Relaxed structures: Pd2CuIn3

In Pd2CuIn3, a fraction x of the Cu atoms was replaced by Ni. Every composition used one cell of 12 atoms with 2 of these sites, and the atoms and the lattice relaxed.

Pd2CuIn3 (P4/mmm), relaxed in r2SCAN:
{"group": "P4/mmm", "cell": {"a": 3.303, "c": 9.468}, "sites": [["Cu", "1a", 0, 0, 0], ["In", "1d", 0.5, 0.5, 0.5], ["In", "2h", 0.5, 0.5, 0.1631], ["Pd", "2g", 0, 0, 0.3291]]}

Pd2CuIn3 (P4/mmm), relaxed in PBEsol:
{"group": "P4/mmm", "cell": {"a": 3.292, "c": 9.367}, "sites": [["Cu", "1a", 0, 0, 0], ["In", "1d", 0.5, 0.5, 0.5], ["In", "2h", 0.5, 0.5, 0.163], ["Pd", "2g", 0, 0, 0.3294]]}

Pd2CuIn3 (P4/mmm), relaxed in HSE06:
{"group": "P4/mmm", "cell": {"a": 3.315, "c": 9.481}, "sites": [["Cu", "1a", 0, 0, 0], ["In", "1d", 0.5, 0.5, 0.5], ["In", "2h", 0.5, 0.5, 0.1648], ["Pd", "2g", 0, 0, 0.3295]]}

Pd2CuIn3 (P4/mmm), relaxed in HSEsol:
{"group": "P4/mmm", "cell": {"a": 3.276, "c": 9.367}, "sites": [["Cu", "1a", 0, 0, 0], ["In", "1d", 0.5, 0.5, 0.5], ["In", "2h", 0.5, 0.5, 0.1642], ["Pd", "2g", 0, 0, 0.3293]]}

Pd4CuNiIn6 (I4/mmm), relaxed in PBEsol:
{"group": "I4/mmm", "cell": {"a": 4.572, "c": 19.085}, "sites": [["Cu", "2b", 0, 0, 0.5], ["In", "4d", 0, 0.5, 0.25], ["In", "8g", 0, 0.5, 0.0796], ["Ni", "2a", 0, 0, 0], ["Pd", "4e", 0, 0, 0.1631], ["Pd", "4e", 0, 0, 0.3344]]}

Pd4CuNiIn6 (I4/mmm), relaxed in HSE06:
{"group": "I4/mmm", "cell": {"a": 4.605, "c": 19.237}, "sites": [["Cu", "2b", 0, 0, 0.5], ["In", "4d", 0, 0.5, 0.25], ["In", "8g", 0, 0.5, 0.0799], ["Ni", "2a", 0, 0, 0], ["Pd", "4e", 0, 0, 0.1635], ["Pd", "4e", 0, 0, 0.3344]]}

Pd4CuNiIn6 (I4/mmm), relaxed in HSEsol:
{"group": "I4/mmm", "cell": {"a": 4.552, "c": 19.009}, "sites": [["Cu", "2b", 0, 0, 0.5], ["In", "4d", 0, 0.5, 0.25], ["In", "8g", 0, 0.5, 0.0797], ["Ni", "2a", 0, 0, 0], ["Pd", "4e", 0, 0, 0.1634], ["Pd", "4e", 0, 0, 0.3346]]}

Pd2NiIn3 (P4/mmm), relaxed in r2SCAN:
{"group": "P4/mmm", "cell": {"a": 3.199, "c": 9.77}, "sites": [["In", "1d", 0.5, 0.5, 0.5], ["In", "2h", 0.5, 0.5, 0.1552], ["Ni", "1a", 0, 0, 0], ["Pd", "2g", 0, 0, 0.3267]]}

Pd2NiIn3 (P4/mmm), relaxed in PBEsol:
{"group": "P4/mmm", "cell": {"a": 3.183, "c": 9.7}, "sites": [["In", "1d", 0.5, 0.5, 0.5], ["In", "2h", 0.5, 0.5, 0.1554], ["Ni", "1a", 0, 0, 0], ["Pd", "2g", 0, 0, 0.3267]]}

Pd2NiIn3 (P4/mmm), relaxed in HSE06:
{"group": "P4/mmm", "cell": {"a": 3.204, "c": 9.76}, "sites": [["In", "1d", 0.5, 0.5, 0.5], ["In", "2h", 0.5, 0.5, 0.1552], ["Ni", "1a", 0, 0, 0], ["Pd", "2g", 0, 0, 0.3276]]}

Pd2NiIn3 (P4/mmm), relaxed in HSEsol:
{"group": "P4/mmm", "cell": {"a": 3.167, "c": 9.655}, "sites": [["In", "1d", 0.5, 0.5, 0.5], ["In", "2h", 0.5, 0.5, 0.1549], ["Ni", "1a", 0, 0, 0], ["Pd", "2g", 0, 0, 0.3275]]}
